Crystal record: Ti3WIrCu5 (Amm2)

The starting structure is that of Ti2Cu3 (I4/mmm), with 1/4 of the Ti replaced by W and 1/6 of the Cu replaced by Ir in one ordered arrangement.

The geometry is from r2SCAN (VASP, 500 eV cutoff) under symmetry constraints. Values from PBEsol (Quantum ESPRESSO), the machine-learned potential PET-MAD-S 1.6 and BLYP (VASP) follow a separate relaxation.

Computing times, on virtual CPUs of a shared AMD EPYC server
Method | k-points | One run
r2SCAN (VASP) | 7×7×7 | not given
r2SCAN (GPAW) | 7×7×7 | 7.6 min on 8 CPUs
PBEsol (Quantum ESPRESSO) | 7×7×7 | not given
BLYP (VASP) | 7×7×7 | not given
r2SCAN+rVV10 (VASP) | 7×7×7 | not given
PET-MAD-S 1.6 | n/a | under 1 s on 1 CPU
One run is the wall time to compute the 10-atom cell from scratch, at fixed geometry with those k-points, plus any analysis of its bands, orbitals and charges, which differs between methods.

A machine-learned potential finds that this structure, once disturbed, distorts and gains at least 62 meV per atom. The density of states is a broadened average over interpolated bands, and can be 20% or more from the value at the Fermi level itself.

{"space_group": "Amm2 (No. 38)", "abc_angstrom": [4.398, 4.383, 14.236], "angles": [90, 90, 90], "sites": [["Ti", "2a", 0, 0, 0.6029], ["Ti", "2b", 0.5, 0, 0.1053], ["Ti", "2b", 0.5, 0, 0.8931], ["Cu", "2a", 0, 0, 0.7933], ["Cu", "2a", 0, 0, 0.2071], ["Cu", "2a", 0, 0, 0.0018], ["Cu", "2b", 0.5, 0, 0.2913], ["Cu", "2b", 0.5, 0, 0.7059], ["W", "2a", 0, 0, 0.3963], ["Ir", "2b", 0.5, 0, 0.503]]}

Property | r2SCAN | PBEsol | PET-MAD-S 1.6 | BLYP
Formation energy (eV/atom) | −0.086 | −0.091 | −0.076 | −0.103
Volume per atom (Å³) | 13.72 | 13.42 | 13.69 | 14.71
Density of states at E_F (states/eV per atom) | 0.64 | 0.70 | n/a | 0.87

It has no band gap in r2SCAN.

At 0 K, PET-MAD-S 1.6 finds it unstable, with imaginary vibration at the zone centre (down to 91i cm⁻¹).